Relaxed structures: Fe5CoNi

In Fe5CoNi, every Fe atom was replaced by Mn or Ru. Each began in the structure of Fe5CoNi, and the atoms and the lattice relaxed within its symmetry.

Fe5CoNi (R3m), spin-polarized, relaxed in r2SCAN (doubtful):
{"group": "R3m", "cell": {"a": 2.567, "c": 43.058}, "sites": [["Co", "3a", 0, 0, 0], ["Fe", "3a", 0, 0, 0.142], ["Fe", "3a", 0, 0, 0.2878], ["Fe", "3a", 0, 0, 0.4263], ["Fe", "3a", 0, 0, 0.573], ["Fe", "3a", 0, 0, 0.8576], ["Ni", "3a", 0, 0, 0.7133]]}

Ru5CoNi (R3m), held on the lattice of Fe5CoNi, relaxed in PBEsol:
{"group": "R3m", "cell": {"a": 2.424, "c": 41.872}, "sites": [["Co", "3a", 0, 0, 0.9976], ["Ni", "3a", 0, 0, 0.2885], ["Ru", "3a", 0, 0, 0.1429], ["Ru", "3a", 0, 0, 0.4262], ["Ru", "3a", 0, 0, 0.5757], ["Ru", "3a", 0, 0, 0.7096], ["Ru", "3a", 0, 0, 0.8595]]}

Ru5CoNi (R3m), held on the lattice of Fe5CoNi, relaxed in r2SCAN:
{"group": "R3m", "cell": {"a": 2.566, "c": 43.079}, "sites": [["Co", "3a", 0, 0, 0.0021], ["Ni", "3a", 0, 0, 0.7117], ["Ru", "3a", 0, 0, 0.1406], ["Ru", "3a", 0, 0, 0.2901], ["Ru", "3a", 0, 0, 0.4247], ["Ru", "3a", 0, 0, 0.5736], ["Ru", "3a", 0, 0, 0.8571]]}
